Relaxed structures: KBe2BO3F2

One point defect at a time was put into KBe2BO3F2: Be vacancy; B vacancy; K vacancy. The perfect cell has 36 atoms. Its lattice was held, and the atoms relaxed.

A neutral Be vacancy in KBe2BO3F2 (R32), 36-atom cell, spin-polarized, relaxed in PBE (VASP):
{"group": "R3", "cell": {"a": 8.917, "c": 19.492}, "sites": [["B", "3a", 0, 0, 0.5085], ["B", "9b", 0.0008, 0.5032, 0.4972], ["Be", "3a", 0, 0, 0.8024], ["Be", "9b", 0.1668, 0.8307, 0.5347], ["Be", "9b", 0.1691, 0.825, 0.1362], ["F", "3a", 0, 0, 0.2714], ["F", "3a", 0, 0, 0.7244], ["F", "9b", 0.173, 0.8007, 0.0582], ["F", "9b", 0.1734, 0.826, 0.6133], ["K", "3a", 0, 0, 0.0175], ["K", "9b", 0.0126, 0.5015, 0.9919], ["O", "9b", 0.0118, 0.6766, 0.8372], ["O", "9b", 0.0124, 0.1763, 0.8355], ["O", "9b", 0.155, 0.0003, 0.5085], ["O", "9b", 0.1558, 0.4729, 0.8139]]}

A neutral B vacancy in KBe2BO3F2 (R32), 36-atom cell, spin-polarized, relaxed in PBE (VASP):
{"group": "R32", "cell": {"a": 8.917, "c": 19.492}, "sites": [["B", "9d", 0, 0.4975, 0], ["Be", "6c", 0, 0, 0.3063], ["Be", "18f", 0.0033, 0.5067, 0.6989], ["F", "6c", 0, 0, 0.2275], ["F", "18f", 0.0025, 0.507, 0.7778], ["K", "3b", 0, 0, 0.5], ["K", "9e", 0, 0.4964, 0.5], ["O", "9d", 0, 0.1663, 0], ["O", "9d", 0, 0.6523, 0], ["O", "18f", 0.0104, 0.1781, 0.3367]]}

A neutral K vacancy in KBe2BO3F2 (R32), 36-atom cell, spin-polarized, relaxed in PBE (VASP):
{"group": "R32", "cell": {"a": 8.917, "c": 19.492}, "sites": [["B", "3b", 0, 0, 0.5], ["B", "9e", 0, 0.4981, 0.5], ["Be", "6c", 0, 0, 0.1931], ["Be", "18f", 0.0001, 0.5019, 0.8021], ["F", "6c", 0, 0, 0.2719], ["F", "18f", 0.0246, 0.5138, 0.2752], ["K", "9d", 0, 0.4989, 0], ["O", "9e", 0, 0.1545, 0.5], ["O", "9e", 0, 0.6531, 0.5], ["O", "18f", 0.0105, 0.1786, 0.8359]]}
